Zn8Sn (I4/mmm)

Zn8Sn was built from Cu8Sn (I4/mmm) by replacing Cu by Zn.

We optimised the atoms and lattice with plane-wave r2SCAN in our DFT code, keeping the symmetry. For comparison we relaxed it with the hybrid HSE06 (our DFT code), PBEsol (our DFT code) and the machine-learned potential PET-OMat-S.

Computing times, on virtual CPUs of a shared AMD EPYC server
Method | k-points | One run
r2SCAN (our DFT code) | 10×10×10 | 85 s on 1 CPU
PBEsol (our DFT code) | 10×10×10 | 50 s on 1 CPU
r2SCAN (our DFT code, second run) | 10×10×10 | 50 s on 1 CPU
MS1 (VASP) | 10×10×10 | not given
HSE06 (our DFT code) | 10×10×10 | 3.5 min on 16 CPUs
PET-OMat-S | n/a | under 1 s on 1 CPU
One run is the wall time to compute the 9-atom cell from scratch, at fixed geometry with those k-points, plus any analysis of its bands, orbitals and charges, which differs between methods.

A machine-learned potential finds that this structure, once disturbed, distorts and gains at least 12 meV per atom. HSE06 tends to make a metal's bands too wide and its moments too large, so a GGA is often nearer to measurement. The density of states is a broadened average over interpolated bands, and can be 20% or more from the value at the Fermi level itself.

Tetragonal, I4/mmm (No. 139), with a = 8.471 Å, c = 3.979 Å
Zn 8h (0.322, 0.322, 0), 8i (0, 0.343, 0)
Sn 2a (0, 0, 0)

Property | Method and value
Formation energy (eV/atom) | r2SCAN gives 0.109, PBEsol gives 0.074, PET-OMat-S gives 0.060
Volume per atom (Å³) | r2SCAN gives 15.86, HSE06 gives 16.67, PBEsol gives 15.64, PET-OMat-S gives 16.77
Density of states at E_F (states/eV per atom) | r2SCAN gives 0.28, HSE06 gives 0.26, PBEsol gives 0.29
Highest phonon at Γ (cm⁻¹) | PBEsol gives 169, PET-OMat-S gives 151

It has no band gap in r2SCAN, and the states at the Fermi level are mainly Zn p and Zn s. It has none in HSE06 either. Local-orbital LDA in the program SIESTA disagrees on the volume per atom, giving 14.28 Å³.

At 0 K, r2SCAN finds it unstable against strain, though local-orbital LDA in the program SIESTA finds no imaginary vibration at the zone centre. In r2SCAN it is unstable against its elements.